Computed properties of Hg3P2 (Pn-3m)

This crystal was modelled from Hg3As2 (Pn-3m; itself made from Cd3As2 by substitution) by replacing As by P.

Structure relaxed by PBE in the program VASP. Relaxed separately: the machine-learned potential PET-MAD-S 1.6.

Computing times, on virtual CPUs of a shared server
Method | k-points | One run
PBE (VASP) | 5×5×5 | 2.7 min on 1 CPU
PET-MAD-S 1.6 | n/a | under 1 s on 1 CPU
One run is the wall time to compute the 10-atom cell from scratch, at fixed geometry with those k-points, plus any analysis of its bands, orbitals and charges, which differs between methods.

A machine-learned potential finds that this structure, once disturbed, distorts and gains at least 219 meV per atom. The density of states is a broadened average over interpolated bands, and can be 20% or more from the value at the Fermi level itself. The formation energy's elemental references include orthorhombic P.

Property | PBE | PET-MAD-S 1.6
Formation energy (eV/atom) | 0.462 | 0.512
Volume per atom (Å³) | 25.84 | 24.75
Density of states at E_F (states/eV per atom) | 0.45 | n/a

It has no band gap in PBE.

At 0 K, PET-MAD-S 1.6 finds it unstable, with imaginary vibration at the zone centre (down to 116i cm⁻¹). In PBE it is unstable against its elements.

The crystal is cubic (Pn-3m). Its primitive cell in JSON:
{"lattice_angstrom": [[6.3697, 0.0, 0.0], [0.0, 6.3697, 0.0], [0.0, 0.0, 6.3697]], "species": ["P", "P", "P", "P", "Hg", "Hg", "Hg", "Hg", "Hg", "Hg"], "fractional": [[0.25, 0.75, 0.75], [0.75, 0.75, 0.25], [0.75, 0.25, 0.75], [0.25, 0.25, 0.25], [0.5, 0.0, 0.5], [0.5, 0.5, 0.0], [0.0, 0.5, 0.0], [0.0, 0.0, 0.5], [0.5, 0.0, 0.0], [0.0, 0.5, 0.5]]}